Relaxed structures from a DFT study of Sn on Al's site in AlF3 (R-3c)

They can include metastable forms and reference structures, such as a clean host or a free molecule. Learned potentials proposed many of the starting structures, and made any amorphous part.

A periodic cell (Al15F48Sn, charge +1), relaxed in r2SCAN:
64
Lattice="-4.884 -8.4593 0 -9.768 0 0 -4.884 -2.8198 -8.323" pbc="T T T"
F -14.256 -9.882 -7.276
F -11.154 -8.158 -7.326
F -16.078 -8.088 -7.275
F -13.615 -7.407 -7.275
F -6.892 -5.583 -7.328
F -11.249 -3.177 -7.321
F -9.156 -9.791 -7.197
F -8.751 -7.34 -7.247
F -11.747 -5.672 -7.242
F -13.664 -4.091 -7.199
F -8.803 -3.908 -7.242
F -6.479 -3.038 -7.203
Al -14.65 -8.459 -6.241
Al -9.77 -8.376 -6.184
Al -12.133 -4.268 -6.183
Al -7.393 -4.276 -6.184
F -15.683 -9.509 -5.207
F -10.775 -9.54 -5.238
F -13.224 -8.828 -5.206
F -15.043 -7.04 -5.205
F -10.285 -7.008 -5.194
F -8.319 -5.407 -5.194
F -5.878 -4.567 -5.247
F -10.69 -4.505 -5.194
F -12.639 -2.81 -5.245
F -8.358 -8.738 -5.131
F -13.155 -5.311 -5.135
F -7.783 -2.872 -5.132
Al -14.65 -5.64 -4.163
Al -9.766 -5.64 -4.163
Al -12.208 -1.41 -4.163
Al -7.324 -1.41 -4.163
F -11.749 -8.408 -3.194
F -6.376 -5.968 -3.19
F -11.174 -2.541 -3.194
F -6.893 -8.47 -3.08
F -8.841 -6.774 -3.131
F -13.653 -6.712 -3.078
F -11.212 -5.872 -3.131
F -9.247 -4.272 -3.131
F -4.488 -4.239 -3.12
F -6.308 -2.45 -3.119
F -3.848 -1.771 -3.118
F -8.756 -1.739 -3.086
Al -12.138 -7.003 -2.141
Al -7.399 -7.012 -2.143
Al -9.762 -2.904 -2.142
Al -4.882 -2.82 -2.084
F -13.053 -8.24 -1.123
F -10.728 -7.372 -1.083
F -5.868 -7.189 -1.127
F -7.784 -5.607 -1.084
F -10.78 -3.939 -1.078
F -3.453 -3.191 -1.051
F -10.374 -1.488 -1.129
F -8.282 -8.103 -1.005
F -12.64 -5.697 -0.998
F -5.916 -3.872 -1.049
F -8.377 -3.12 -0.999
F -5.275 -1.397 -1.05
Al -12.208 -4.23 -0.001
Al -7.324 -4.23 -0.001
Sn -9.766 0.001 0
Al -4.881 0 -0.001

A periodic cell (Al15F48Sn, atomic moments summing to 0.9 μB), relaxed in r2SCAN:
64
Lattice="-4.884 -8.4593 0 -9.768 0 0 -4.884 -2.8198 -8.323" pbc="T T T"
Al -12.206 -7.05 -8.311
Al -7.325 -7.045 -8.31
Al -9.77 -2.821 -8.311
Sn -4.881 -2.819 -8.294
F -14.264 -9.885 -7.254
F -11.148 -8.158 -7.316
F -16.079 -8.079 -7.254
F -13.61 -7.41 -7.255
F -6.893 -5.575 -7.32
F -11.254 -3.184 -7.313
F -8.743 -7.271 -7.209
F -11.694 -5.708 -7.211
F -8.861 -3.937 -7.215
F -9.038 -9.684 -7.129
F -13.637 -4.248 -7.128
F -6.627 -2.984 -7.133
Al -14.651 -8.459 -6.232
Al -9.748 -8.378 -6.176
Al -12.149 -4.284 -6.176
Al -7.402 -4.253 -6.179
F -15.691 -9.497 -5.202
F -10.779 -9.546 -5.233
F -13.231 -8.839 -5.201
F -15.031 -7.039 -5.201
F -10.281 -7.009 -5.178
F -8.324 -5.398 -5.182
F -5.871 -4.564 -5.242
F -10.697 -4.509 -5.178
F -12.647 -2.803 -5.241
F -8.36 -8.693 -5.051
F -7.822 -2.895 -5.052
F -13.112 -5.328 -5.047
Al -4.885 -5.639 -4.151
Al -2.441 -1.411 -4.151
Al -9.768 -5.639 -4.143
Al -7.325 -1.408 -4.15
F -11.716 -8.383 -3.242
F -6.421 -5.953 -3.248
F -11.172 -2.583 -3.243
F -6.89 -8.48 -3.061
F -8.837 -6.77 -3.112
F -13.666 -6.712 -3.06
F -11.212 -5.882 -3.109
F -9.255 -4.268 -3.112
F -4.505 -4.239 -3.102
F -6.301 -2.438 -3.101
F -3.844 -1.785 -3.103
F -8.751 -1.731 -3.068
Al -12.145 -7.025 -2.116
Al -7.381 -7.004 -2.121
Al -9.78 -2.89 -2.12
Al -4.883 -2.82 -2.07
F -12.944 -8.285 -1.17
F -5.887 -7.068 -1.178
F -10.472 -1.565 -1.178
F -10.689 -7.349 -1.078
F -7.824 -5.58 -1.082
F -10.789 -3.988 -1.083
F -8.287 -8.101 -0.988
F -12.642 -5.692 -0.981
F -5.918 -3.871 -1.044
F -3.455 -3.195 -1.047
F -8.377 -3.123 -0.983
F -5.272 -1.395 -1.047

A periodic cell (Al15F48Sn, charge -1), relaxed in r2SCAN:
64
Lattice="-4.884 -8.4593 0 -9.768 0 0 -4.884 -2.8198 -8.323" pbc="T T T"
Sn -4.922 -2.81 -8.221
F -11.113 -8.173 -7.364
F -6.899 -5.534 -7.369
F -11.268 -3.188 -7.354
F -14.282 -9.89 -7.291
F -16.069 -8.045 -7.287
F -13.58 -7.424 -7.281
F -8.734 -7.179 -7.224
F -11.598 -5.755 -7.231
F -13.578 -4.453 -7.156
F -8.954 -3.994 -7.238
F -8.852 -9.553 -7.122
F -6.889 -2.859 -7.103
Al -14.647 -8.457 -6.278
Al -9.707 -8.368 -6.213
Al -12.148 -4.314 -6.222
Al -7.442 -4.221 -6.215
F -15.705 -9.478 -5.255
F -10.768 -9.549 -5.278
F -15.007 -7.033 -5.251
F -5.868 -4.544 -5.31
F -12.656 -2.806 -5.292
F -13.239 -8.869 -5.249
F -10.276 -7.011 -5.204
F -8.332 -5.397 -5.213
F -10.7 -4.515 -5.203
F -8.367 -8.649 -5.003
F -13.075 -5.335 -5.019
F -7.862 -2.937 -4.98
Al -17.087 -9.874 -4.19
Al -12.205 -9.868 -4.184
Al -14.657 -5.629 -4.199
Al -9.77 -5.642 -4.165
F -6.457 -5.937 -3.357
F -11.712 -8.362 -3.323
F -11.152 -2.608 -3.342
F -6.871 -8.487 -3.092
F -8.829 -6.764 -3.135
F -13.68 -6.703 -3.096
F -11.21 -5.893 -3.128
F -9.263 -4.27 -3.132
F -4.522 -4.231 -3.144
F -6.284 -2.418 -3.134
F -3.826 -1.799 -3.132
F -8.74 -1.714 -3.084
Al -7.355 -6.998 -2.153
Al -12.164 -7.037 -2.136
Al -9.784 -2.874 -2.144
Al -4.879 -2.817 -2.105
F -5.874 -6.959 -1.281
F -10.543 -1.613 -1.257
F -12.897 -8.303 -1.231
F -10.669 -7.336 -1.117
F -7.85 -5.568 -1.118
F -10.79 -4.021 -1.129
F -5.911 -3.877 -1.096
F -3.451 -3.185 -1.093
F -5.281 -1.393 -1.097
F -8.294 -8.103 -1.028
F -12.643 -5.672 -1.016
F -8.363 -3.137 -1.021
Al -7.3 -4.236 -0.022
Al -2.439 -4.203 -0.023
Al -4.895 -0.008 -0.025

A periodic cell (Al37F114Sn, charge +1), relaxed in r2SCAN:
152
Lattice="0 0 -12.4844 7.326 9.8692 4.1615 12.21 -1.4099 -4.1615" pbc="T T T"
Sn 12.209 -1.408 -16.643
F 12.799 0.078 -15.519
Al 12.207 1.501 -14.493
F 6.32 0.329 -13.526
F 11.196 0.344 -13.544
F 8.757 1.052 -13.528
F 13.628 1.117 -13.468
F 11.744 2.866 -13.493
Al 4.888 0.002 -12.486
Al 9.758 0.001 -12.47
Al 12.21 4.267 -12.454
F 3.413 -0.357 -11.462
F 10.194 1.415 -11.45
F 8.333 3.137 -11.46
F 5.892 3.883 -11.462
F 10.783 -1.059 -11.445
F 8.329 -0.336 -11.432
F 5.283 1.405 -11.443
F 3.437 3.158 -11.444
F 13.221 3.173 -11.437
F 10.774 3.915 -11.426
F 15.666 3.908 -11.438
F 12.642 5.662 -11.426
F 15.63 7.371 -11.414
F 17.952 8.225 -11.36
Al 4.871 2.828 -10.413
Al 9.762 2.827 -10.408
Al 14.655 2.828 -10.399
Al 12.21 7.065 -10.394
Al 17.016 7.001 -10.332
F 2.026 0.002 -9.384
F 6.88 0.01 -9.382
F 11.801 0.001 -9.362
F 13.649 1.749 -9.355
F 3.859 1.76 -9.366
F 8.746 1.757 -9.37
F 6.301 2.501 -9.381
F 11.199 2.488 -9.375
F 4.451 4.231 -9.365
F 9.332 4.243 -9.369
F 6.316 5.944 -9.393
F 11.183 5.997 -9.364
F 11.779 8.472 -9.363
F 14.21 4.221 -9.348
F 16.065 5.919 -9.331
F 8.722 6.736 -9.345
F 13.635 6.709 -9.346
F 16.641 8.424 -9.306
Al 7.293 1.429 -8.354
Al 2.448 1.419 -8.309
Al 12.205 1.42 -8.336
Al 4.883 5.636 -8.325
Al 9.771 5.638 -8.321
Al 14.619 5.621 -8.292
F 3.454 0.333 -7.29
F 8.274 0.324 -7.315
F 13.221 0.346 -7.261
F 1.017 1.061 -7.283
F 5.876 1.083 -7.299
F 10.731 1.08 -7.34
F 2.87 2.824 -7.27
F 7.744 2.825 -7.3
F 12.616 2.812 -7.279
F 5.901 4.592 -7.282
F 10.771 4.56 -7.281
F 15.642 4.554 -7.265
F 8.343 5.314 -7.283
F 13.195 5.298 -7.265
F 10.221 7.032 -7.252
F 15.062 7.043 -7.275
F 5.31 7.093 -7.301
F 13.203 8.794 -7.277
F 8.321 8.615 -7.197
Al 9.687 0.042 -6.314
Al 7.34 4.237 -6.252
Al 0 0 -6.242
Al 4.892 0.001 -6.247
Al 12.197 4.223 -6.233
Al 9.85 8.417 -6.17
Al 14.644 8.458 -6.237
F 11.215 -0.156 -5.288
F 6.333 -0.335 -5.207
F 4.475 1.416 -5.21
F 9.315 1.427 -5.233
F 14.226 1.367 -5.183
F 11.194 3.145 -5.202
F 6.341 3.161 -5.22
F 3.895 3.906 -5.22
F 8.765 3.899 -5.203
F 13.635 3.867 -5.203
F 6.921 5.647 -5.205
F 11.793 5.634 -5.185
F 16.666 5.635 -5.215
F 13.66 7.376 -5.186
F 18.519 7.399 -5.201
F 6.315 8.114 -5.224
F 11.262 8.135 -5.17
F 16.082 8.126 -5.195
F 8.805 7.38 -5.145
Al 4.918 2.838 -4.193
Al 9.765 2.822 -4.164
Al 14.653 2.824 -4.16
Al 17.088 7.04 -4.175
Al 7.331 7.04 -4.148
Al 12.243 7.03 -4.131
F 2.895 0.035 -3.178
F 3.471 2.541 -3.154
F 7.757 -0.013 -3.122
F 10.814 1.724 -3.14
F 5.901 1.751 -3.138
F 8.353 2.462 -3.121
F 13.22 2.516 -3.091
F 5.327 4.238 -3.137
F 10.204 4.217 -3.116
F 15.085 4.228 -3.12
F 8.337 5.971 -3.109
F 13.235 5.958 -3.104
F 5.887 6.711 -3.129
F 10.79 6.702 -3.114
F 15.677 6.7 -3.118
F 12.656 8.45 -3.103
F 7.736 8.458 -3.122
F 17.511 8.457 -3.1
Al 2.52 1.459 -2.153
Al 7.326 1.395 -2.09
Al 4.881 5.631 -2.086
Al 9.774 5.633 -2.077
Al 14.665 5.631 -2.071
F 1.584 0.235 -1.125
F 3.905 1.089 -1.071
F 6.894 2.798 -1.059
F 8.762 4.544 -1.059
F 11.207 8.796 -1.053
F 3.87 4.551 -1.046
F 13.644 4.576 -1.023
F 6.316 5.286 -1.048
F 11.203 5.322 -1.025
F 16.1 5.301 -1.04
F 9.342 7.044 -1.034
F 14.253 7.055 -1.041
F 16.123 8.816 -1.022
F 8.753 9.518 -1.04
Al 7.326 4.192 -0.031
Al 9.778 8.458 -0.014
Al 14.648 8.457 0.002
F 7.792 5.593 1.008
F 5.909 7.343 0.983
F 10.779 7.407 1.043
F 13.216 8.13 1.042
F 8.34 8.115 1.06
Al 7.329 6.957 2.008
F 6.738 8.381 3.035

A periodic cell (Al37F114Sn, charge -1), relaxed in r2SCAN:
152
Lattice="0 0 -12.4844 7.326 9.8692 4.1615 12.21 -1.4099 -4.1615" pbc="T T T"
F 13.17 0.489 -15.539
Al 12.29 1.557 -14.515
F 11.217 0.354 -13.573
F 6.316 0.34 -13.5
F 8.761 1.034 -13.532
F 11.726 2.878 -13.473
F 13.623 1.213 -13.322
Al 4.859 0.002 -12.477
Al 9.781 -0.001 -12.486
Al 12.217 4.272 -12.46
Sn 0 -0.001 -12.129
F 10.201 1.436 -11.47
F 5.892 3.876 -11.452
F 17.47 5.696 -11.452
F 10.803 -1.03 -11.435
F 8.348 -0.292 -11.388
F 5.26 1.407 -11.423
F 8.34 3.155 -11.447
F 13.229 3.184 -11.436
F 10.781 3.935 -11.42
F 15.674 3.887 -11.436
F 12.658 5.671 -11.442
F 17.413 8.346 -11.376
F 15.384 7.222 -11.349
Al 4.863 2.837 -10.399
Al 9.775 2.831 -10.405
Al 14.659 2.815 -10.4
Al 16.931 7.047 -10.355
Al 12.206 7.067 -10.402
F 2.025 -0.017 -9.413
F 6.887 -0.002 -9.353
F 11.803 0.006 -9.367
F 3.843 1.768 -9.37
F 8.751 1.757 -9.374
F 13.64 1.757 -9.364
F 6.299 2.477 -9.367
F 11.222 2.49 -9.396
F 9.35 4.225 -9.354
F 14.207 4.223 -9.354
F 6.324 5.917 -9.38
F 11.217 5.957 -9.39
F 8.783 6.679 -9.374
F 11.778 8.463 -9.359
F 4.464 4.234 -9.339
F 16.069 5.897 -9.313
F 13.631 6.717 -9.345
F 16.561 8.372 -9.16
Al 2.436 1.403 -8.325
Al 7.319 1.417 -8.33
Al 12.202 1.416 -8.319
Al 9.809 5.64 -8.31
Al 14.618 5.625 -8.298
Al 4.9 5.664 -8.316
F 10.707 1.112 -7.377
F 3.47 0.321 -7.309
F 8.309 0.341 -7.292
F 13.232 0.363 -7.297
F 1.033 1.034 -7.275
F 5.89 1.074 -7.285
F 7.738 2.831 -7.29
F 12.645 2.813 -7.276
F 10.786 4.478 -7.309
F 15.626 4.549 -7.259
F 5.916 4.614 -7.262
F 8.39 5.297 -7.259
F 13.185 5.308 -7.281
F 15.054 7.045 -7.273
F 13.221 8.812 -7.274
F 10.757 9.462 -7.29
F 2.901 2.79 -7.227
F 10.479 6.892 -7.187
F 8.492 8.09 -7.217
Al 9.749 0.017 -6.262
Al 0.002 0.002 -6.228
Al 4.892 -0.007 -6.243
Al 7.353 4.243 -6.238
Al 12.202 4.218 -6.24
Al 9.856 8.32 -6.194
Al 14.658 8.468 -6.239
F 11.198 -0.148 -5.334
F 6.299 8.129 -5.251
F 6.312 -0.336 -5.193
F 4.475 1.417 -5.212
F 9.29 1.438 -5.218
F 14.249 1.448 -5.212
F 6.324 3.18 -5.204
F 11.206 3.151 -5.197
F 3.882 3.911 -5.191
F 8.762 3.891 -5.176
F 13.658 3.917 -5.228
F 11.793 5.627 -5.183
F 6.938 5.661 -5.21
F 16.657 5.655 -5.235
F 13.663 7.374 -5.193
F 18.518 7.4 -5.206
F 11.282 8.149 -5.15
F 16.084 8.115 -5.204
F 8.892 7.338 -5
Al 4.895 2.826 -4.168
Al 9.783 2.798 -4.154
Al 17.098 7.041 -4.159
Al 7.324 7.063 -4.164
Al 14.636 2.856 -4.147
Al 12.244 7.028 -4.136
F 2.937 0.045 -3.215
F 7.72 -0.041 -3.097
F 5.911 1.757 -3.128
F 10.852 1.765 -3.129
F 8.365 2.443 -3.099
F 3.468 2.507 -3.131
F 5.313 4.235 -3.123
F 10.183 4.225 -3.112
F 15.154 4.283 -3.147
F 13.239 5.947 -3.121
F 8.293 5.966 -3.066
F 5.87 6.707 -3.148
F 10.797 6.694 -3.112
F 15.668 6.725 -3.115
F 12.672 8.44 -3.099
F 7.706 8.462 -3.114
F 17.495 8.459 -3.136
F 13.217 2.808 -3.025
Al 2.468 1.422 -2.1
Al 7.325 1.384 -2.077
Al 4.875 5.641 -2.082
Al 9.761 5.641 -2.077
Al 14.673 5.639 -2.079
F 1.6 0.25 -1.171
F 3.928 1.109 -1.056
F 6.317 5.29 -1.05
F 14.205 7.051 -1.066
F 11.199 8.78 -1.074
F 16.046 8.798 -1.05
F 6.919 2.807 -1.043
F 3.881 4.576 -1.031
F 8.771 4.556 -1.03
F 13.655 4.581 -1.026
F 11.205 5.328 -1.03
F 16.093 5.308 -1.036
F 9.354 7.052 -1.042
F 8.757 9.519 -1.043
Al 7.327 4.221 -0.007
Al 14.634 8.428 0.014
Al 9.779 8.468 0.003
F 5.898 7.307 0.945
F 7.764 5.616 1.032
F 10.769 7.386 1.045
F 8.353 8.101 1.026
F 13.139 8.164 1.014
F 3.431 3.208 1.065
Al 7.325 7.025 2.061
F 6.743 8.364 2.987

A periodic cell (Al37F114Sn, atomic moments summing to 0.9 μB), relaxed in r2SCAN:
152
Lattice="0 0 -12.4844 7.326 9.8692 4.1615 12.21 -1.4099 -4.1615" pbc="T T T"
F 12.905 0.173 -15.456
Al 12.229 1.495 -14.496
F 6.33 0.325 -13.51
F 11.191 0.351 -13.533
F 8.754 1.049 -13.526
F 11.734 2.866 -13.494
F 13.631 1.173 -13.393
Al 4.875 0.006 -12.483
Al 9.759 -0.001 -12.471
Al 12.211 4.26 -12.462
Sn 19.531 8.459 -12.465
F 3.421 -0.366 -11.458
F 10.189 1.422 -11.45
F 8.332 3.14 -11.455
F 5.89 3.881 -11.455
F 10.785 -1.05 -11.437
F 8.33 -0.312 -11.406
F 5.281 1.406 -11.431
F 3.436 3.167 -11.437
F 13.224 3.176 -11.439
F 10.77 3.923 -11.433
F 15.668 3.902 -11.438
F 12.639 5.66 -11.435
F 15.566 7.336 -11.393
F 17.816 8.272 -11.294
Al 4.866 2.831 -10.406
Al 9.766 2.83 -10.407
Al 14.659 2.825 -10.4
Al 12.211 7.069 -10.402
Al 17.01 7.025 -10.335
F 2.034 0.002 -9.372
F 6.873 0.008 -9.372
F 11.807 0.004 -9.37
F 3.855 1.763 -9.365
F 8.746 1.761 -9.369
F 13.65 1.757 -9.358
F 6.301 2.495 -9.373
F 11.219 2.499 -9.399
F 9.338 4.241 -9.369
F 14.21 4.222 -9.353
F 6.314 5.885 -9.409
F 11.186 5.995 -9.377
F 13.633 6.709 -9.353
F 11.785 8.474 -9.368
F 4.442 4.225 -9.349
F 16.069 5.91 -9.333
F 8.725 6.724 -9.349
F 16.588 8.399 -9.23
Al 2.444 1.418 -8.31
Al 7.301 1.425 -8.344
Al 12.203 1.418 -8.336
Al 4.893 5.644 -8.322
Al 9.771 5.648 -8.323
Al 14.624 5.625 -8.301
F 10.687 1.111 -7.409
F 3.463 0.334 -7.289
F 8.271 0.319 -7.31
F 13.226 0.356 -7.278
F 1.023 1.054 -7.276
F 5.878 1.083 -7.294
F 7.742 2.827 -7.294
F 12.613 2.812 -7.28
F 10.773 4.543 -7.298
F 15.637 4.546 -7.272
F 5.903 4.592 -7.271
F 8.35 5.31 -7.277
F 13.197 5.297 -7.274
F 15.056 7.045 -7.277
F 5.297 7.088 -7.296
F 13.206 8.799 -7.276
F 2.89 2.81 -7.245
F 10.283 6.993 -7.232
F 8.348 8.475 -7.133
Al 9.707 0.053 -6.309
Al -0.001 0 -6.242
Al 4.893 -0.003 -6.246
Al 7.344 4.239 -6.245
Al 12.192 4.221 -6.24
Al 9.832 8.399 -6.173
Al 14.643 8.463 -6.239
F 11.196 -0.045 -5.358
F 6.329 -0.338 -5.208
F 4.478 1.415 -5.208
F 14.235 1.375 -5.187
F 9.266 1.458 -5.248
F 6.336 3.164 -5.211
F 11.188 3.151 -5.206
F 3.896 3.913 -5.21
F 8.763 3.911 -5.188
F 13.634 3.872 -5.214
F 6.924 5.648 -5.205
F 11.793 5.633 -5.191
F 16.645 5.648 -5.239
F 13.658 7.376 -5.191
F 18.513 7.404 -5.208
F 6.31 8.107 -5.211
F 11.267 8.143 -5.172
F 16.073 8.124 -5.198
F 8.852 7.347 -5.069
Al 4.909 2.834 -4.183
Al 9.766 2.81 -4.16
Al 14.642 2.819 -4.161
Al 17.09 7.04 -4.175
Al 7.331 7.043 -4.149
Al 12.235 7.034 -4.139
F 2.943 0.058 -3.247
F 7.748 -0.017 -3.115
F 10.815 1.737 -3.135
F 5.902 1.75 -3.132
F 3.467 2.547 -3.149
F 8.351 2.462 -3.109
F 13.221 2.589 -3.07
F 5.325 4.237 -3.131
F 10.197 4.218 -3.115
F 15.098 4.238 -3.136
F 8.314 5.961 -3.084
F 13.234 5.962 -3.113
F 5.883 6.703 -3.128
F 10.79 6.698 -3.116
F 15.678 6.698 -3.12
F 12.663 8.45 -3.11
F 7.727 8.455 -3.114
F 17.499 8.457 -3.117
Al 2.518 1.437 -2.148
Al 7.324 1.39 -2.083
Al 4.876 5.634 -2.084
Al 9.769 5.63 -2.078
Al 14.668 5.63 -2.079
F 1.688 0.197 -1.196
F 3.954 1.116 -1.085
F 14.25 7.054 -1.054
F 11.205 8.773 -1.077
F 6.897 2.8 -1.05
F 8.765 4.539 -1.049
F 3.867 4.557 -1.045
F 13.645 4.578 -1.03
F 6.311 5.285 -1.046
F 11.203 5.321 -1.03
F 16.098 5.294 -1.046
F 9.348 7.039 -1.036
F 16.111 8.821 -1.027
F 8.751 9.512 -1.047
Al 7.324 4.201 -0.021
Al 9.777 8.461 -0.014
Al 14.658 8.452 0
F 5.904 7.29 0.913
F 7.798 5.594 1.013
F 10.78 7.41 1.042
F 8.347 8.106 1.044
F 13.2 8.138 1.025
Al 7.31 6.97 2.014
F 6.65 8.309 2.964

A periodic cell (Al15F48Sn, charge -1), relaxed in r2SCAN:
64
Lattice="-4.884 -8.4593 0 -9.768 0 0 -4.884 -2.8198 -8.323" pbc="T T T"
F -14.259 -9.889 -7.255
F -11.149 -8.157 -7.33
F -16.08 -8.08 -7.255
F -13.606 -7.41 -7.258
F -6.891 -5.578 -7.334
F -11.248 -3.182 -7.326
F -8.743 -7.226 -7.215
F -11.651 -5.729 -7.22
F -8.898 -3.965 -7.226
F -8.932 -9.622 -7.091
F -13.628 -4.37 -7.094
F -6.742 -2.919 -7.089
Al -14.648 -8.46 -6.247
Al -9.73 -8.392 -6.197
Al -12.165 -4.292 -6.198
Al -7.399 -4.234 -6.2
F -10.778 -9.56 -5.254
F -5.856 -4.557 -5.267
F -12.656 -2.795 -5.264
F -15.697 -9.48 -5.215
F -13.237 -8.858 -5.218
F -15.008 -7.039 -5.219
F -10.272 -7.012 -5.2
F -8.326 -5.392 -5.205
F -10.701 -4.516 -5.201
F -8.368 -8.658 -4.997
F -13.075 -5.335 -4.993
F -7.846 -2.925 -4.993
Al -14.649 -5.639 -4.162
Al -9.766 -5.641 -4.166
Al -12.207 -1.409 -4.161
Al -7.325 -1.411 -4.16
F -11.685 -8.356 -3.331
F -6.462 -5.939 -3.343
F -11.163 -2.627 -3.334
F -6.873 -8.479 -3.058
F -8.833 -6.765 -3.13
F -13.671 -6.724 -3.058
F -11.206 -5.887 -3.125
F -9.259 -4.27 -3.13
F -4.524 -4.242 -3.103
F -6.295 -2.421 -3.1
F -3.832 -1.799 -3.106
F -8.759 -1.72 -3.064
Al -12.124 -7.046 -2.125
Al -7.369 -6.975 -2.131
Al -9.808 -2.9 -2.129
Al -4.882 -2.819 -2.074
F -12.759 -8.364 -1.225
F -5.907 -6.861 -1.237
F -10.632 -1.692 -1.229
F -10.618 -7.307 -1.103
F -7.896 -5.541 -1.109
F -10.789 -4.076 -1.113
F -5.931 -3.864 -1.065
F -3.452 -3.207 -1.066
F -5.263 -1.387 -1.068
F -8.27 -8.09 -0.996
F -12.641 -5.711 -0.988
F -8.393 -3.118 -0.992
Sn -14.656 -8.458 -0.027
Al -9.761 -8.456 -0.001
Al -12.207 -4.234 -0.001
Al -7.327 -4.228 -0.001

A periodic cell (Al15F48Sn, charge +1), relaxed in HSE06:
64
Lattice="-4.884 -8.4593 0 -9.768 0 0 -4.884 -2.8198 -8.323" pbc="T T T"
F -14.273 -9.882 -7.276
F -16.071 -8.075 -7.274
F -11.149 -8.148 -7.328
F -13.608 -7.422 -7.277
F -6.904 -5.583 -7.329
F -11.248 -3.19 -7.33
F -9.181 -9.801 -7.206
F -8.741 -7.352 -7.241
F -11.762 -5.673 -7.239
F -13.662 -4.067 -7.207
F -8.796 -3.895 -7.239
F -6.456 -3.052 -7.208
Al -14.65 -8.459 -6.242
Al -9.772 -8.38 -6.186
Al -12.136 -4.264 -6.186
Al -7.389 -4.275 -6.186
F -15.69 -9.493 -5.204
F -10.788 -9.532 -5.247
F -13.233 -8.845 -5.206
F -15.023 -7.041 -5.205
F -10.273 -7.009 -5.196
F -8.325 -5.393 -5.194
F -5.882 -4.579 -5.249
F -10.698 -4.515 -5.195
F -12.626 -2.806 -5.248
F -8.367 -8.75 -5.132
F -13.159 -5.294 -5.13
F -7.768 -2.873 -5.132
Al -14.65 -5.64 -4.163
Al -9.766 -5.64 -4.163
Al -12.208 -1.41 -4.163
Al -7.324 -1.41 -4.163
F -11.763 -8.407 -3.193
F -6.373 -5.985 -3.195
F -11.165 -2.529 -3.194
F -6.906 -8.473 -3.077
F -8.833 -6.764 -3.131
F -13.65 -6.7 -3.076
F -11.207 -5.886 -3.131
F -9.258 -4.271 -3.13
F -4.508 -4.238 -3.121
F -6.299 -2.435 -3.119
F -3.842 -1.786 -3.121
F -8.743 -1.747 -3.078
Al -12.142 -7.004 -2.139
Al -7.396 -7.015 -2.139
Al -9.76 -2.9 -2.14
Al -4.882 -2.82 -2.083
F -13.075 -8.227 -1.117
F -10.735 -7.384 -1.086
F -5.87 -7.212 -1.118
F -7.77 -5.607 -1.086
F -10.791 -3.927 -1.085
F -3.46 -3.204 -1.051
F -10.35 -1.478 -1.12
F -8.284 -8.089 -0.995
F -12.627 -5.697 -0.996
F -5.924 -3.857 -1.049
F -8.383 -3.131 -0.997
F -5.258 -1.397 -1.05
Al -12.208 -4.23 -0.001
Al -7.324 -4.23 -0.001
Sn -9.766 0.001 0
Al -4.882 0 -0.001

A periodic cell (Al15F48Sn, net moment 1 μB), relaxed in HSE06:
64
Lattice="-4.884 -8.4593 0 -9.768 0 0 -4.884 -2.8198 -8.323" pbc="T T T"
Al -12.206 -7.05 -8.31
Al -7.326 -7.045 -8.31
Al -9.77 -2.821 -8.311
Sn -4.882 -2.82 -8.296
F -14.277 -9.886 -7.254
F -16.073 -8.07 -7.255
F -11.144 -8.15 -7.32
F -13.604 -7.423 -7.256
F -6.905 -5.576 -7.321
F -11.253 -3.194 -7.322
F -8.738 -7.284 -7.211
F -11.707 -5.709 -7.21
F -8.857 -3.925 -7.211
F -9.066 -9.697 -7.133
F -13.633 -4.219 -7.132
F -6.605 -3.002 -7.133
Al -14.651 -8.459 -6.232
Al -9.75 -8.383 -6.179
Al -12.152 -4.282 -6.179
Al -7.399 -4.253 -6.179
F -15.697 -9.482 -5.198
F -10.792 -9.541 -5.242
F -13.24 -8.855 -5.201
F -15.012 -7.04 -5.2
F -10.27 -7.011 -5.18
F -8.327 -5.388 -5.18
F -5.875 -4.576 -5.244
F -10.704 -4.518 -5.18
F -12.633 -2.799 -5.244
F -8.368 -8.705 -5.053
F -13.121 -5.316 -5.051
F -7.81 -2.895 -5.052
Al -4.884 -5.639 -4.15
Al -7.324 -1.409 -4.15
Al -2.441 -1.411 -4.151
Al -9.767 -5.639 -4.145
F -11.729 -8.384 -3.242
F -6.411 -5.966 -3.244
F -11.165 -2.57 -3.243
F -6.903 -8.483 -3.058
F -8.829 -6.76 -3.112
F -13.662 -6.699 -3.058
F -11.207 -5.892 -3.112
F -9.265 -4.267 -3.111
F -4.523 -4.238 -3.101
F -6.293 -2.424 -3.101
F -3.838 -1.798 -3.104
F -8.739 -1.737 -3.059
Al -12.145 -7.025 -2.117
Al -7.379 -7.005 -2.118
Al -9.779 -2.888 -2.118
Al -4.883 -2.819 -2.069
F -12.96 -8.268 -1.169
F -5.893 -7.091 -1.172
F -10.446 -1.558 -1.172
F -10.692 -7.36 -1.082
F -7.813 -5.579 -1.083
F -10.795 -3.977 -1.082
F -8.288 -8.089 -0.977
F -12.629 -5.694 -0.979
F -5.926 -3.858 -1.044
F -3.46 -3.203 -1.046
F -8.383 -3.133 -0.979
F -5.261 -1.394 -1.046
